Relaxed structures: ZnTe

In ZnTe, one Zn atom in 16 was replaced by Rh or Ta. All runs used one cell of 32 atoms, in which the atoms and the lattice relaxed.

Rh substituting for Zn in ZnTe (F-43m), 1 in 16, spin-polarized, relaxed in r2SCAN:
{"group": "I-43m", "cell": {"a": 12.223}, "sites": [["Rh", "2a", 0, 0, 0], ["Te", "8c", 0.1248, 0.1248, 0.1248], ["Te", "24g", 0.1249, 0.1249, 0.6253], ["Zn", "6b", 0, 0, 0.5], ["Zn", "24g", 0.0003, 0.25, 0.25]]}

Rh substituting for Zn in ZnTe (F-43m), 1 in 16, spin-polarized, relaxed in PBEsol (doubtful):
{"group": "I-43m", "cell": {"a": 12.1}, "sites": [["Rh", "2a", 0, 0, 0], ["Te", "8c", 0.1218, 0.1218, 0.1218], ["Te", "24g", 0.1247, 0.1247, 0.6261], ["Zn", "6b", 0, 0, 0.5], ["Zn", "24g", 0.0018, 0.2493, 0.2493]]}

Rh substituting for Zn in ZnTe (F-43m), 1 in 16, spin-polarized, relaxed in r2SCAN+rVV10:
{"group": "I-43m", "cell": {"a": 12.156}, "sites": [["Rh", "2a", 0, 0, 0], ["Te", "8c", 0.1248, 0.1248, 0.1248], ["Te", "24g", 0.1249, 0.1249, 0.6253], ["Zn", "6b", 0, 0, 0.5], ["Zn", "24g", 0.0003, 0.25, 0.25]]}

Ta substituting for Zn in ZnTe (F-43m), 1 in 16, spin-polarized, relaxed in r2SCAN:
{"group": "I-43m", "cell": {"a": 12.296}, "sites": [["Ta", "2a", 0, 0, 0], ["Te", "8c", 0.1283, 0.1283, 0.1283], ["Te", "24g", 0.1242, 0.1242, 0.6253], ["Zn", "6b", 0, 0, 0.5], ["Zn", "24g", 0.001, 0.2522, 0.7478]]}

Ta substituting for Zn in ZnTe (F-43m), 1 in 16, spin-polarized, relaxed in r2SCAN+rVV10:
{"group": "I-43m", "cell": {"a": 12.21}, "sites": [["Ta", "2a", 0, 0, 0], ["Te", "8c", 0.1288, 0.1288, 0.1288], ["Te", "24g", 0.124, 0.124, 0.6256], ["Zn", "6b", 0, 0, 0.5], ["Zn", "24g", 0.0003, 0.2522, 0.7478]]}
